Orthorhombic Pd5NiGe3 from first principles

The starting structure is that of Pd2Ge (P-62m), with 1/6 of the Pd replaced by Ni in one ordered arrangement.

VASP relaxed the cell in PBEsol, with PBE PAW potentials (Ni, Ge_d, Pd), a 500 eV cutoff, Gaussian smearing of 0.1 eV. A copy was also relaxed with the machine-learned potential MACE-MPA-0.

Computing times, on virtual CPUs of a shared server
Method | k-points | Work | Runs | Total CPU time
PBEsol (VASP) | 10×6×6 | 5 cells of 9 atoms, relaxed | 35 | 5.2 h
revTPSS (VASP) | 10×6×6 | 5 cells of 9 atoms, fixed geometry | 5 | 3.5 h
MACE-MPA-0 | n/a | 5 cells of 9 atoms, relaxed, some with phonons and elastic constants | 88 | 1.4 min
This crystal was computed as one of a series. A total includes any relaxation, mostly from another method's geometry, and further runs for band edges, spin states, other properties or references, whose cells and meshes can differ.

The properties listed below are for a state with no moment on Ni. The density of states is a broadened average over interpolated bands, and can be 20% or more from the value at the Fermi level itself. The k-mesh alone can make changes of about 3% in the density of states, so its trend here is hardly resolved.

The crystal is orthorhombic (Amm2). Its primitive cell in JSON:
{"lattice_angstrom": [[0.0, 3.4524, 0.0], [-5.7076, 0.0, 3.2525], [5.7076, 0.0, 3.2525]], "species": ["Ni", "Ge", "Ge", "Ge", "Pd", "Pd", "Pd", "Pd", "Pd"], "fractional": [[0.0, 0.7363, 0.7363], [0.0, 0.3445, 0.6696], [0.0, 0.6696, 0.3445], [0.5, 0.9876, 0.9876], [0.5, 0.6037, 0.9871], [0.5, 0.9871, 0.6037], [0.5, 0.404, 0.404], [0.0, 0.0007, 0.2664], [0.0, 0.2664, 0.0007]]}

At 0 K, MACE-MPA-0 finds no imaginary vibration in a supercell of 72 atoms.

Formation energy (eV/atom): PBEsol gives −0.538, MACE-MPA-0 gives −0.502
Volume per atom (Å³): PBEsol gives 14.24, MACE-MPA-0 gives 14.96
Bulk modulus (GPa): MACE-MPA-0 gives 149
Density of states at E_F (states/eV per atom): PBEsol gives 0.23

It has no band gap in PBEsol.